Relaxed structures: Cd3Hg2ZnSe6

In Cd3Hg2ZnSe6, one Hg atom in 4 (site 2 of 2) was replaced by Al or In. All runs used one cell of 24 atoms, in which the atoms and the lattice relaxed.

Cd3Hg2ZnSe6 (Pm), relaxed in r2SCAN (our DFT code):
{"group": "Pm", "cell": {"a": 7.435, "b": 4.286, "c": 10.53, "beta": 90.05}, "sites": [["Cd", "1a", 0.1635, 0, 0.6768], ["Cd", "1a", 0.4974, 0, 0.9979], ["Cd", "1a", 0.8363, 0, 0.3233], ["Hg", "1b", 0.3274, 0.5, 0.3377], ["Hg", "1b", 0.6734, 0.5, 0.6683], ["Se", "1a", 0.1498, 0, 0.9284], ["Se", "1a", 0.4984, 0, 0.2491], ["Se", "1a", 0.8392, 0, 0.5748], ["Se", "1b", 0.3315, 0.5, 0.5902], ["Se", "1b", 0.6835, 0.5, 0.9221], ["Se", "1b", 0.9995, 0.5, 0.2325], ["Zn", "1b", 0, 0.5, 0.999]]}

Cd3Hg2ZnSe6 (Pm), relaxed in PBEsol (our DFT code):
{"group": "Pm", "cell": {"a": 7.381, "b": 4.252, "c": 10.449, "beta": 90.1}, "sites": [["Cd", "1a", 0.1635, 0, 0.6768], ["Cd", "1a", 0.4979, 0, 0.998], ["Cd", "1a", 0.8366, 0, 0.324], ["Hg", "1b", 0.3275, 0.5, 0.3369], ["Hg", "1b", 0.6722, 0.5, 0.6682], ["Se", "1a", 0.1506, 0, 0.9284], ["Se", "1a", 0.4988, 0, 0.2493], ["Se", "1a", 0.8388, 0, 0.5754], ["Se", "1b", 0.3312, 0.5, 0.5895], ["Se", "1b", 0.683, 0.5, 0.9218], ["Se", "1b", 0.9996, 0.5, 0.233], ["Zn", "1b", 0.0002, 0.5, 0.9987]]}

Cd3Hg2ZnSe6 (Pm), relaxed in SOGGA (VASP):
{"group": "Pm", "cell": {"a": 7.364, "b": 4.241, "c": 10.421, "beta": 90.1}, "sites": [["Cd", "1b", 0.1635, 0.5, 0.6768], ["Cd", "1b", 0.4976, 0.5, 0.9979], ["Cd", "1b", 0.8366, 0.5, 0.3237], ["Hg", "1a", 0.3273, 0, 0.3372], ["Hg", "1a", 0.6727, 0, 0.6683], ["Se", "1a", 0.3317, 0, 0.5897], ["Se", "1a", 0.6832, 0, 0.9219], ["Se", "1a", 0.9999, 0, 0.2327], ["Se", "1b", 0.1501, 0.5, 0.9287], ["Se", "1b", 0.4984, 0.5, 0.2494], ["Se", "1b", 0.8387, 0.5, 0.5753], ["Zn", "1a", 0.0002, 0, 0.9984]]}

Cd3Hg2ZnSe6 (Pm), relaxed in HSE06 (our DFT code):
{"group": "Pm", "cell": {"a": 7.448, "b": 4.296, "c": 10.541, "beta": 90.06}, "sites": [["Cd", "1a", 0.1638, 0, 0.6757], ["Cd", "1a", 0.4985, 0, 0.9982], ["Cd", "1a", 0.8364, 0, 0.325], ["Hg", "1b", 0.3285, 0.5, 0.3358], ["Hg", "1b", 0.6712, 0.5, 0.6677], ["Se", "1a", 0.1517, 0, 0.9276], ["Se", "1a", 0.4988, 0, 0.2496], ["Se", "1a", 0.8375, 0, 0.5768], ["Se", "1b", 0.3313, 0.5, 0.5886], ["Se", "1b", 0.6824, 0.5, 0.9212], ["Se", "1b", 0.9998, 0.5, 0.2345], ["Zn", "1b", 0.0002, 0.5, 0.9992]]}

Al substituting for Hg (site 2 of 2) in Cd3Hg2ZnSe6 (Pm), 1 in 4, relaxed in r2SCAN (our DFT code):
24
Lattice="0 -8.5854 0 7.402 -4.2927 -0.0064 -0.0294 4.2927 10.4918" pbc="T T T"
Zn 0.012 0 0.019
Se 0.063 -4.293 2.478
Se 0.021 0 2.461
Se 3.699 -6.383 2.569
Se 3.699 -2.202 2.569
Hg 4.927 -8.585 3.382
Cd 1.232 -6.469 3.432
Cd 1.232 -2.116 3.432
Hg 5.008 -4.293 3.555
Se 1.242 -6.623 6.128
Se 1.242 -1.962 6.128
Se 4.734 -8.585 6.237
Se 4.929 -4.293 6.197
Hg 2.381 -4.293 7.026
Al 2.402 0 6.975
Cd 6.13 -6.435 7.124
Cd 6.13 -2.15 7.124
Se 2.31 0 9.417
Se 2.314 -4.293 9.709
Se 6.28 -6.445 9.763
Se 6.28 -2.14 9.763
Cd 3.683 -6.453 10.423
Cd 3.683 -2.132 10.423
Zn -0.026 0 10.489

Al substituting for Hg (site 2 of 2) in Cd3Hg2ZnSe6 (Pm), 1 in 4, relaxed in PBEsol (our DFT code):
24
Lattice="0 -8.5111 0 7.3558 -4.2555 0.0041 -0.0144 4.2555 10.4042" pbc="T T T"
Zn 7.354 -8.511 0.005
Zn 0.004 0 0.012
Se 0.021 0 2.445
Se 0.045 -4.256 2.47
Se 3.673 -6.343 2.552
Se 3.673 -2.168 2.552
Hg 4.898 -8.511 3.402
Cd 1.222 -6.407 3.408
Cd 1.222 -2.104 3.408
Hg 4.963 -4.256 3.495
Se 1.247 -6.533 6.08
Se 4.923 -4.256 6.128
Se 1.247 -1.978 6.08
Se 4.739 -8.511 6.18
Al 2.4 0 6.92
Hg 2.417 -4.256 6.975
Cd 6.109 -6.377 7.072
Cd 6.109 -2.135 7.072
Se 2.308 0 9.365
Se 2.313 -4.256 9.623
Se 6.248 -6.389 9.69
Se 6.248 -2.122 9.69
Cd 3.673 -6.397 10.337
Cd 3.673 -2.114 10.337

Al substituting for Hg (site 2 of 2) in Cd3Hg2ZnSe6 (Pm), 1 in 4, relaxed in SOGGA (VASP):
24
Lattice="0 -8.4912 0 7.3363 -4.2456 0.0056 -0.0123 4.2456 10.3772" pbc="T T T"
Zn 0 -4.246 -0.001
Zn 0.002 0 0.013
Se 0.024 0 2.439
Se 3.671 -6.319 2.545
Se 0.04 -4.246 2.461
Se 3.671 -2.172 2.545
Hg 4.877 -8.491 3.391
Cd 1.223 -6.389 3.394
Cd 1.223 -2.102 3.394
Hg 4.961 -4.246 3.508
Se 1.243 -6.517 6.06
Se 4.899 -4.246 6.129
Se 1.243 -1.974 6.06
Se 4.728 -8.491 6.156
Al 2.394 0 6.897
Hg 2.393 -4.246 6.966
Cd 6.094 -6.365 7.055
Cd 6.094 -2.126 7.055
Se 2.301 0 9.337
Se 2.309 -4.246 9.607
Se 6.239 -6.375 9.668
Se 6.239 -2.117 9.668
Cd 3.668 -6.387 10.306
Cd 3.668 -2.105 10.306

Al substituting for Hg (site 2 of 2) in Cd3Hg2ZnSe6 (Pm), 1 in 4, relaxed in HSE06 (our DFT code):
24
Lattice="0 -8.6103 0 7.424 -4.3052 -0.0062 -0.0292 4.3052 10.5034" pbc="T T T"
Zn 7.419 -8.61 -0.004
Zn 0.009 0 0.018
Se 0.052 -4.305 2.505
Se 0.013 0 2.479
Se 3.705 -6.416 2.579
Se 3.705 -2.194 2.579
Hg 4.94 -8.61 3.396
Cd 1.232 -6.489 3.447
Cd 1.232 -2.121 3.447
Hg 5.001 -4.305 3.516
Se 4.75 -8.61 6.244
Se 1.261 -6.63 6.152
Se 4.959 -4.305 6.171
Se 1.261 -1.981 6.152
Hg 2.436 -4.305 7.028
Al 2.413 0 6.984
Cd 6.151 -6.448 7.122
Cd 6.151 -2.162 7.122
Se 2.326 0 9.43
Se 2.325 -4.305 9.702
Se 6.284 -6.463 9.765
Se 6.284 -2.148 9.765
Cd 3.687 -6.465 10.439
Cd 3.687 -2.145 10.439

In substituting for Hg (site 2 of 2) in Cd3Hg2ZnSe6 (Pm), 1 in 4, relaxed in r2SCAN (our DFT code):
24
Lattice="0 -8.6089 0 7.4659 -4.3044 0.0073 -0.0103 4.3044 10.5768" pbc="T T T"
Zn 7.461 -4.304 0.017
Se 0.031 -4.304 2.454
Se 0.005 0 2.467
Se 3.725 -6.429 2.633
Se 3.725 -2.18 2.633
Hg 5.004 -8.609 3.447
Cd 1.216 -6.467 3.413
Cd 1.216 -2.142 3.413
Hg 5.031 -4.304 3.573
Se 1.201 -6.458 6.103
Se 1.201 -2.15 6.103
Se 4.963 -8.609 6.224
Se 5.018 -4.304 6.25
In 2.436 0 7.021
Hg 2.507 -4.304 7.132
Cd 6.22 -6.457 7.197
Cd 6.22 -2.152 7.197
Se 2.343 0 9.687
Se 6.333 -6.461 9.844
Se 2.345 -4.304 9.794
Se 6.333 -2.148 9.844
Cd 3.739 -6.453 10.569
Zn 7.437 -4.304 10.577
Cd 3.739 -2.156 10.569

In substituting for Hg (site 2 of 2) in Cd3Hg2ZnSe6 (Pm), 1 in 4, relaxed in PBEsol (our DFT code):
24
Lattice="0 -8.5465 0 7.4093 -4.2733 0.0149 0.0007 4.2733 10.4781" pbc="T T T"
Zn 7.404 -4.273 0.018
Se 0.022 -4.273 2.443
Se 0.008 0 2.45
Se 3.7 -6.388 2.613
Se 3.7 -2.159 2.613
Hg 4.963 -8.547 3.44
Cd 1.209 -6.417 3.384
Cd 1.209 -2.13 3.384
Hg 4.989 -4.273 3.529
Se 1.196 -6.396 6.048
Se 1.196 -2.151 6.048
Se 4.949 -8.547 6.165
Se 4.984 -4.273 6.186
In 2.425 0 6.959
Cd 6.179 -6.405 7.135
Hg 2.495 -4.273 7.062
Cd 6.179 -2.142 7.135
Se 2.342 0 9.619
Se 2.346 -4.273 9.7
Se 6.295 -6.414 9.759
Se 6.295 -2.132 9.759
Cd 3.724 -6.405 10.468
Zn 7.389 -4.273 10.485
Cd 3.724 -2.141 10.468

In substituting for Hg (site 2 of 2) in Cd3Hg2ZnSe6 (Pm), 1 in 4, relaxed in SOGGA (VASP):
24
Lattice="0 -8.5239 0 7.3917 -4.262 0.0159 0.0022 4.262 10.4469" pbc="T T T"
Zn 7.385 -4.262 0.017
Se 0.022 -4.262 2.432
Se 0.006 0 2.442
Se 3.692 -6.371 2.607
Se 3.692 -2.153 2.607
Hg 4.955 -8.524 3.428
Cd 1.205 -6.4 3.376
Cd 1.205 -2.124 3.376
Hg 4.977 -4.262 3.52
Se 1.195 -6.377 6.033
Se 1.195 -2.147 6.033
Se 4.936 -8.524 6.145
Se 4.974 -4.262 6.168
In 2.419 0 6.935
Hg 2.493 -4.262 7.043
Cd 6.164 -6.39 7.117
Cd 6.164 -2.134 7.117
Se 2.336 0 9.586
Se 6.284 -6.398 9.736
Se 2.339 -4.262 9.674
Se 6.284 -2.126 9.736
Cd 3.717 -6.39 10.435
Zn 7.375 -4.262 10.45
Cd 3.717 -2.134 10.435

In substituting for Hg (site 2 of 2) in Cd3Hg2ZnSe6 (Pm), 1 in 4, relaxed in HSE06 (our DFT code):
24
Lattice="0 -8.6456 0 7.4861 -4.3228 0.0099 -0.0066 4.3228 10.5686" pbc="T T T"
Zn 7.485 -4.323 0.017
Se 0.021 -4.323 2.474
Se 0 0 2.485
Se 3.738 -6.468 2.645
Se 3.738 -2.177 2.645
Cd 1.218 -6.493 3.42
Cd 1.218 -2.153 3.42
Hg 5.017 -8.646 3.456
Hg 5.027 -4.323 3.546
Se 1.216 -6.483 6.117
Se 1.216 -2.163 6.117
Se 4.991 -8.646 6.217
Se 5.023 -4.323 6.232
In 2.457 0 7.014
Hg 2.512 -4.323 7.106
Cd 6.238 -6.477 7.176
Cd 6.238 -2.168 7.176
Se 2.368 0 9.686
Se 6.344 -6.487 9.829
Se 2.37 -4.323 9.769
Se 6.344 -2.158 9.829
Cd 3.751 -6.476 10.565
Zn 7.46 -4.323 10.571
Cd 3.751 -2.17 10.565
